Monoclinic Co2AgZn from first principles

Co2AgZn was built from Co2AuZn (P-1; itself made from NiZn by substitution) by replacing Au by Ag.

LDA: plane-wave DFT (VASP), gave the structure
PET-OMat-S: machine-learned potential, relaxed for itself
WC: all-electron DFT with the Wu-Cohen GGA (FLEUR), at the LDA geometry

Computing times, on virtual CPUs of a shared server
Method | k-points | One run
LDA (VASP) | 13×13×8 | not given
WC (FLEUR) | 13×13×8 | 15 min on 6 CPUs
PET-OMat-S | n/a | under 1 s on 1 CPU
One run is the wall time to compute the 4-atom cell from scratch, at fixed geometry with those k-points, plus any analysis of its bands, orbitals and charges, which differs between methods.

The density of states is a broadened average over interpolated bands, and can be 20% or more from the value at the Fermi level itself. Bulk Co2AgZn (Co2AgZn) was computed with parallel spins. At its relaxed geometry under LDA, the lower of two antiparallel starts ends within 15 meV per magnetic atom, so the true order is left open. The k-mesh alone can make changes of about 3% in the density of states, so its trend here is hardly resolved.

{"space_group": "C2/m (No. 12)", "abc_angstrom": [8.658, 2.621, 4.389], "angles": [90, 101.74, 90], "sites": [["Co", "4i", 0.2446, 0, 0.2302], ["Zn", "2b", 0, 0.5, 0], ["Ag", "2c", 0, 0, 0.5]]}

Property | LDA | PET-OMat-S | WC
Formation energy (eV/atom) | 0.234 | 0.227 | n/a
Spin moment per atom (μB) | 0.64 | n/a | 0.70
Volume per atom (Å³) | 12.19 | 13.39 | n/a
Bulk modulus (GPa) | n/a | 130 | n/a
Density of states within 0.4 eV of E_F (states/eV per atom) | 1.13 | n/a | 1.01

It has no band gap in LDA, and the states at the Fermi level are mainly Co d.

At 0 K, PET-OMat-S finds no imaginary vibration in a supercell of 64 atoms. In LDA it is unstable against its elements.